Relaxed structures: AlN

In AlN, a fraction x of the Al atoms was replaced by Ga. Every composition used one cell of 8 atoms with 4 of these sites, and the atoms and the lattice relaxed.

Al3GaN4 (Cm), relaxed in r2SCAN (VASP):
{"group": "Cm", "cell": {"a": 11.437, "b": 3.125, "c": 5.41, "beta": 118.22}, "sites": [["Al", "2a", 0.2476, 0.5, 0.0816], ["Al", "2a", 0.2502, 0, 0.5829], ["Al", "2a", 0.4988, 0.5, 0.6652], ["Ga", "2a", 0.4981, 0, 0.1652], ["N", "2a", 0.0592, 0.5, 0.8856], ["N", "2a", 0.0626, 0, 0.4027], ["N", "2a", 0.304, 0, 0.9715], ["N", "2a", 0.3095, 0.5, 0.4753]]}

AlGaN2 (Cm), relaxed in r2SCAN (VASP):
{"group": "Cm", "cell": {"a": 11.55, "b": 3.146, "c": 5.445, "beta": 118.11}, "sites": [["Al", "2a", 0.0001, 0, 0.6676], ["Al", "2a", 0.2525, 0, 0.5866], ["Ga", "2a", 0.0032, 0.5, 0.1696], ["Ga", "2a", 0.2509, 0.5, 0.0828], ["N", "2a", 0.1866, 0, 0.8456], ["N", "2a", 0.1951, 0.5, 0.3694], ["N", "2a", 0.4397, 0, 0.7669], ["N", "2a", 0.4419, 0.5, 0.2814]]}

AlGaN2 (Cm), relaxed in LDA (GPAW):
{"group": "Cm", "cell": {"a": 11.538, "b": 3.145, "c": 5.442, "beta": 118.12}, "sites": [["Al", "2a", 0.2527, 0, 0.5869], ["Al", "2a", 0.4999, 0.5, 0.6675], ["Ga", "2a", 0.0034, 0.5, 0.1698], ["Ga", "2a", 0.2505, 0.5, 0.0821], ["N", "2a", 0.1859, 0, 0.843], ["N", "2a", 0.196, 0.5, 0.3719], ["N", "2a", 0.4397, 0, 0.7657], ["N", "2a", 0.442, 0.5, 0.283]]}

AlGa3N4 (Cm), relaxed in r2SCAN (VASP):
{"group": "Cm", "cell": {"a": 11.661, "b": 3.167, "c": 5.483, "beta": 118.04}, "sites": [["Al", "2a", 0.2487, 0, 0.582], ["Ga", "2a", 0.248, 0.5, 0.081], ["Ga", "2a", 0.4968, 0.5, 0.6628], ["Ga", "2a", 0.4989, 0, 0.1665], ["N", "2a", 0.0589, 0.5, 0.8916], ["N", "2a", 0.064, 0, 0.398], ["N", "2a", 0.3059, 0.5, 0.4795], ["N", "2a", 0.3088, 0, 0.9685]]}
